Relaxed structures: Sc4Pt2AgZn

Films of Sc4Pt2AgZn with (11-20) faces were cut to different thicknesses. Each has the bulk's composition, and bare surfaces. Indices refer to the conventional cell of the ordered crystal (R-3m). On the cubic axes of the simpler crystal in which Zn and Ag aren't told apart, (11-20) is of the type {110}. The in-plane lattice was held at the bulk's, and all atoms relaxed.

Sc4Pt2AgZn (R-3m), relaxed in PBEsol:
{"group": "R-3m", "cell": {"a": 4.654, "c": 22.825}, "sites": [["Ag", "3a", 0, 0, 0], ["Pt", "6c", 0, 0, 0.249], ["Sc", "6c", 0, 0, 0.1259], ["Sc", "6c", 0, 0, 0.3761], ["Zn", "3b", 0, 0, 0.5]]}

The (11-20) surface of Sc4Pt2AgZn (R-3m), 4.7 Å film, relaxed in r2SCAN:
16
Lattice="8.1345 0.0019 0 -2.7064 7.6601 0 0 0 15.3273" pbc="T T F"
Sc 3.99 2.872 6.441
Sc 1.438 4.79 6.441
Sc 6.822 0.866 6.474
Ag -1.353 3.83 6.471
Sc -1.394 6.796 6.474
Zn 4.067 0.001 6.574
Pt 1.375 1.958 6.928
Pt 4.053 5.704 6.928
Pt 5.406 1.874 8.4
Pt 0.022 5.788 8.4
Zn 2.714 3.831 8.753
Ag 0 0 8.857
Sc 2.791 0.96 8.886
Sc -0.041 2.966 8.854
Sc 5.469 4.696 8.854
Sc 2.637 6.702 8.886

The (11-20) surface of Sc4Pt2AgZn (R-3m), 4.7 Å film, relaxed in PBEsol:
16
Lattice="8.0681 0.0006 0 -2.6855 7.601 0 0 0 15.3273" pbc="T T F"
Sc 3.962 2.854 6.442
Sc 1.421 4.747 6.442
Sc 6.768 0.866 6.47
Ag -1.343 3.801 6.511
Sc -1.386 6.736 6.47
Zn 4.034 0 6.596
Pt 1.364 1.942 6.927
Pt 4.018 5.66 6.927
Pt 5.361 1.859 8.4
Pt 0.021 5.743 8.4
Zn 2.691 3.801 8.732
Ag 0 0 8.817
Sc 2.763 0.947 8.885
Sc -0.043 2.935 8.857
Sc 5.425 4.666 8.857
Sc 2.619 6.655 8.885

The (11-20) surface of Sc4Pt2AgZn (R-3m), 7.0 Å film, relaxed in r2SCAN:
24
Lattice="8.1345 0.0019 0 -2.7064 7.6601 0 0 0 17.6546" pbc="T T F"
Zn 4.067 0.001 6.423
Sc 6.793 0.912 6.459
Sc 4.008 2.878 6.495
Ag -1.353 3.83 6.456
Sc 1.42 4.784 6.495
Sc -1.364 6.75 6.459
Pt 1.356 1.935 6.8
Pt 4.072 5.727 6.8
Ag 0 0 8.827
Sc 2.73 0.948 8.827
Pt 5.355 1.877 8.827
Sc -0.025 2.911 8.827
Zn 2.714 3.831 8.827
Sc 5.453 4.751 8.827
Pt 0.073 5.785 8.827
Sc 2.698 6.714 8.827
Pt 1.356 1.935 10.855
Pt 4.072 5.727 10.855
Zn 4.067 0.001 11.231
Sc 6.793 0.912 11.196
Sc 4.008 2.878 11.16
Ag -1.353 3.83 11.198
Sc 1.42 4.784 11.16
Sc -1.364 6.75 11.196

The (11-20) surface of Sc4Pt2AgZn (R-3m), 7.0 Å film, relaxed in PBEsol:
24
Lattice="8.0681 0.0006 0 -2.6855 7.601 0 0 0 17.6546" pbc="T T F"
Zn 4.034 0 6.464
Sc 6.742 0.906 6.475
Sc 3.977 2.859 6.509
Ag -1.343 3.801 6.499
Sc 1.406 4.743 6.509
Sc -1.359 6.695 6.475
Pt 1.346 1.92 6.812
Pt 4.037 5.682 6.812
Ag 0 0 8.827
Sc 2.711 0.94 8.827
Pt 5.317 1.865 8.827
Sc -0.027 2.888 8.827
Zn 2.691 3.801 8.827
Sc 5.409 4.713 8.827
Pt 0.065 5.737 8.827
Sc 2.672 6.662 8.827
Pt 1.346 1.92 10.842
Pt 4.037 5.682 10.842
Sc 3.977 2.859 11.146
Sc 1.406 4.743 11.146
Zn 4.034 0 11.19
Sc 6.742 0.906 11.18
Ag -1.343 3.801 11.155
Sc -1.359 6.695 11.18

The (11-20) surface of Sc4Pt2AgZn (R-3m), 9.3 Å film, relaxed in r2SCAN:
32
Lattice="8.1345 0.0019 0 -2.7064 7.6601 0 0 0 19.9819" pbc="T T F"
Sc 6.789 0.904 6.415
Sc 4.019 2.864 6.422
Sc 1.409 4.798 6.422
Sc -1.361 6.758 6.415
Zn 4.067 0.001 6.486
Ag -1.353 3.83 6.494
Pt 1.377 1.943 6.812
Pt 4.052 5.719 6.812
Pt 5.384 1.897 8.629
Pt 0.045 5.765 8.629
Ag 0 0 8.749
Zn 2.714 3.831 8.663
Sc 0.001 2.898 8.829
Sc 5.427 4.764 8.829
Sc 2.74 0.956 8.868
Sc 2.688 6.706 8.868
Sc 4.042 2.876 11.114
Sc 1.386 4.786 11.114
Sc 6.78 0.934 11.153
Ag -1.353 3.83 11.233
Sc -1.352 6.728 11.153
Zn 4.067 0.001 11.319
Pt 1.398 1.935 11.353
Pt 4.03 5.727 11.353
Pt 5.405 1.889 13.17
Pt 0.023 5.773 13.17
Ag 0 0 13.488
Zn 2.714 3.831 13.495
Sc 2.762 0.968 13.56
Sc -0.008 2.928 13.567
Sc 5.436 4.734 13.567
Sc 2.666 6.694 13.56

The (11-20) surface of Sc4Pt2AgZn (R-3m), 9.3 Å film, relaxed in PBEsol:
32
Lattice="8.0681 0.0006 0 -2.6855 7.601 0 0 0 19.9819" pbc="T T F"
Sc 6.739 0.899 6.425
Sc 3.986 2.847 6.431
Sc 1.396 4.755 6.431
Sc -1.356 6.703 6.425
Zn 4.034 0 6.539
Ag -1.343 3.801 6.548
Pt 1.365 1.932 6.833
Pt 4.017 5.67 6.833
Pt 5.345 1.878 8.606
Pt 0.037 5.724 8.606
Ag 0 0 8.735
Zn 2.691 3.801 8.661
Sc 2.719 0.949 8.88
Sc -0.001 2.876 8.851
Sc 5.383 4.726 8.851
Sc 2.664 6.652 8.88
Sc 6.726 0.925 11.131
Sc 4.007 2.852 11.101
Sc 1.376 4.75 11.101
Sc -1.343 6.677 11.131
Ag -1.343 3.801 11.247
Zn 4.034 0 11.321
Pt 1.38 1.923 11.376
Pt 4.003 5.678 11.376
Pt 5.36 1.869 13.149
Pt 0.023 5.732 13.149
Ag 0 0 13.434
Zn 2.691 3.801 13.442
Sc 2.739 0.954 13.551
Sc -0.013 2.902 13.557
Sc 5.396 4.699 13.557
Sc 2.644 6.647 13.551

The (11-20) surface of Sc4Pt2AgZn (R-3m), 11.6 Å film, relaxed in r2SCAN:
40
Lattice="8.1345 0.0019 0 -2.7064 7.6601 0 0 0 22.3093" pbc="T T F"
Sc 6.799 0.897 6.427
Sc 4.009 2.87 6.428
Sc 1.419 4.792 6.428
Sc -1.371 6.765 6.427
Zn 4.067 0.001 6.491
Ag -1.353 3.83 6.477
Pt 1.368 1.945 6.797
Pt 4.06 5.717 6.797
Pt 5.371 1.872 8.645
Pt 0.057 5.79 8.645
Zn 2.714 3.831 8.72
Ag 0 0 8.832
Sc 2.734 0.963 8.84
Sc -0.003 2.91 8.811
Sc 5.431 4.752 8.811
Sc 2.695 6.699 8.84
Zn 4.067 0.001 11.155
Sc 6.731 0.979 11.155
Pt 1.357 1.902 11.155
Sc 4.041 2.879 11.155
Ag -1.353 3.83 11.155
Sc 1.387 4.783 11.155
Pt 4.071 5.76 11.155
Sc -1.303 6.683 11.155
Ag 0 0 13.478
Sc 2.734 0.963 13.469
Sc -0.003 2.91 13.498
Sc 5.431 4.752 13.498
Sc 2.695 6.699 13.469
Zn 2.714 3.831 13.59
Pt 5.371 1.872 13.664
Pt 0.057 5.79 13.664
Pt 1.368 1.945 15.512
Pt 4.06 5.717 15.512
Zn 4.067 0.001 15.818
Ag -1.353 3.83 15.832
Sc 6.799 0.897 15.882
Sc 4.009 2.87 15.881
Sc 1.419 4.792 15.881
Sc -1.371 6.765 15.882

The (11-20) surface of Sc4Pt2AgZn (R-3m), 11.6 Å film, relaxed in PBEsol:
40
Lattice="8.0681 0.0006 0 -2.6855 7.601 0 0 0 22.3093" pbc="T T F"
Zn 4.034 0 6.542
Sc 6.748 0.893 6.458
Sc 3.98 2.851 6.458
Ag -1.343 3.801 6.538
Sc 1.403 4.75 6.458
Sc -1.366 6.709 6.458
Pt 1.359 1.93 6.827
Pt 4.024 5.672 6.827
Pt 5.334 1.858 8.657
Zn 2.691 3.801 8.736
Pt 0.049 5.744 8.657
Ag 0 0 8.847
Sc -0.004 2.886 8.837
Sc 5.386 4.715 8.837
Sc 2.713 0.956 8.86
Sc 2.67 6.646 8.86
Zn 4.034 0 11.155
Sc 6.677 0.971 11.155
Pt 1.345 1.883 11.155
Sc 4.007 2.857 11.155
Ag -1.343 3.801 11.155
Sc 1.376 4.744 11.155
Pt 4.038 5.719 11.155
Sc -1.294 6.631 11.155
Sc 2.713 0.956 13.449
Sc 2.67 6.646 13.449
Ag 0 0 13.463
Sc -0.004 2.886 13.473
Sc 5.386 4.715 13.473
Zn 2.691 3.801 13.573
Pt 5.334 1.858 13.652
Pt 0.049 5.744 13.652
Pt 1.359 1.93 15.482
Pt 4.024 5.672 15.482
Zn 4.034 0 15.767
Ag -1.343 3.801 15.772
Sc 6.748 0.893 15.851
Sc 3.98 2.851 15.851
Sc 1.403 4.75 15.851
Sc -1.366 6.709 15.851
